Relaxed structures: GeSi4C5

Biaxial strain was applied to GeSi4C5 in the (001) plane. Positive strain is tensile. The atoms and the rest of the lattice relaxed, so that the only stress is the imposed one.

GeSi4C5 (I-4m2), +0.8% biaxial strain in the (001) plane, relaxed in PBE (Quantum ESPRESSO):
{"group": "I-4m2", "cell": {"a": 3.153, "c": 21.981}, "sites": [["C", "2b", 0, 0, 0.5], ["C", "4e", 0, 0, 0.0983], ["C", "4e", 0, 0, 0.3042], ["Ge", "2c", 0, 0.5, 0.25], ["Si", "4f", 0, 0.5, 0.0492], ["Si", "4f", 0, 0.5, 0.6474]]}

GeSi4C5 (I-4m2), +1.6% biaxial strain in the (001) plane, relaxed in PBE (Quantum ESPRESSO):
{"group": "I-4m2", "cell": {"a": 3.178, "c": 21.859}, "sites": [["C", "2b", 0, 0, 0.5], ["C", "4e", 0, 0, 0.0983], ["C", "4e", 0, 0, 0.3042], ["Ge", "2c", 0, 0.5, 0.25], ["Si", "4f", 0, 0.5, 0.0492], ["Si", "4f", 0, 0.5, 0.6474]]}

GeSi4C5 (I-4m2), +2.4% biaxial strain in the (001) plane, relaxed in PBE (Quantum ESPRESSO):
{"group": "I-4m2", "cell": {"a": 3.203, "c": 21.735}, "sites": [["C", "2b", 0, 0, 0.5], ["C", "4e", 0, 0, 0.0983], ["C", "4e", 0, 0, 0.3043], ["Ge", "2c", 0, 0.5, 0.25], ["Si", "4f", 0, 0.5, 0.0492], ["Si", "4f", 0, 0.5, 0.6473]]}

GeSi4C5 (I-4m2), +2.4% biaxial strain in the (001) plane, other dimensions held, relaxed in PBE (Quantum ESPRESSO):
{"group": "I-4m2", "cell": {"a": 3.203, "c": 22.102}, "sites": [["C", "2b", 0, 0, 0.5], ["C", "4e", 0, 0, 0.0983], ["C", "4e", 0, 0, 0.3042], ["Ge", "2c", 0, 0.5, 0.25], ["Si", "4f", 0, 0.5, 0.0492], ["Si", "4f", 0, 0.5, 0.6474]]}
